Relaxed structures: TaNb3S8

Hydrostatic pressure was applied to TaNb3S8. The atoms and the lattice relaxed at each pressure.

TaNb3S8 (Imm2), at 1.5 GPa, relaxed in r2SCAN+D3(BJ) (VASP):
{"group": "Imm2", "cell": {"a": 3.311, "b": 23.397, "c": 5.744}, "sites": [["Nb", "2b", 0, 0.5, 0.9919], ["Nb", "4d", 0, 0.25, 0.0001], ["S", "4d", 0, 0.0672, 0.3338], ["S", "4d", 0, 0.1837, 0.6665], ["S", "4d", 0, 0.3163, 0.6664], ["S", "4d", 0, 0.4347, 0.3328], ["Ta", "2a", 0, 0, 0.009]]}

TaNb3S8 (Imm2), at 1.5 GPa, relaxed in rev-vdW-DF2 (VASP):
{"group": "Imm2", "cell": {"a": 3.303, "b": 23.194, "c": 5.734}, "sites": [["Nb", "2b", 0, 0.5, 0.9952], ["Nb", "4d", 0, 0.25, 0.9994], ["S", "4d", 0, 0.0682, 0.3339], ["S", "4d", 0, 0.1824, 0.6662], ["S", "4d", 0, 0.3175, 0.666], ["S", "4d", 0, 0.4331, 0.3338], ["Ta", "2a", 0, 0, 0.0062]]}

TaNb3S8 (Imm2), at 3 GPa, relaxed in r2SCAN+D3(BJ) (VASP):
{"group": "Imm2", "cell": {"a": 3.296, "b": 23.0, "c": 5.72}, "sites": [["Nb", "2b", 0, 0.5, 0.0081], ["Nb", "4d", 0, 0.25, 0], ["S", "4d", 0, 0.0684, 0.6661], ["S", "4d", 0, 0.1825, 0.3334], ["S", "4d", 0, 0.3174, 0.3337], ["S", "4d", 0, 0.4336, 0.6673], ["Ta", "2a", 0, 0, 0.991]]}

TaNb3S8 (Imm2), at 3 GPa, relaxed in rev-vdW-DF2 (VASP):
{"group": "Imm2", "cell": {"a": 3.288, "b": 22.832, "c": 5.709}, "sites": [["Nb", "2b", 0, 0.5, 0.9957], ["Nb", "4d", 0, 0.25, 0.9992], ["S", "4d", 0, 0.0693, 0.3341], ["S", "4d", 0, 0.1813, 0.666], ["S", "4d", 0, 0.3186, 0.6658], ["S", "4d", 0, 0.432, 0.3339], ["Ta", "2a", 0, 0, 0.0062]]}

TaNb3S8 (Imm2), at 4.5 GPa, relaxed in r2SCAN+D3(BJ) (VASP):
{"group": "Imm2", "cell": {"a": 3.283, "b": 22.683, "c": 5.699}, "sites": [["Nb", "2b", 0, 0.5, 0.0076], ["Nb", "4d", 0, 0.25, 0.0002], ["S", "4d", 0, 0.0693, 0.666], ["S", "4d", 0, 0.1816, 0.3335], ["S", "4d", 0, 0.3183, 0.3338], ["S", "4d", 0, 0.4327, 0.6671], ["Ta", "2a", 0, 0, 0.9913]]}

TaNb3S8 (Imm2), at 4.5 GPa, relaxed in rev-vdW-DF2 (VASP):
{"group": "Imm2", "cell": {"a": 3.274, "b": 22.556, "c": 5.685}, "sites": [["Nb", "2b", 0, 0.5, 0.9961], ["Nb", "4d", 0, 0.25, 0.9989], ["S", "4d", 0, 0.0702, 0.3343], ["S", "4d", 0, 0.1804, 0.6659], ["S", "4d", 0, 0.3195, 0.6656], ["S", "4d", 0, 0.4311, 0.3341], ["Ta", "2a", 0, 0, 0.0061]]}
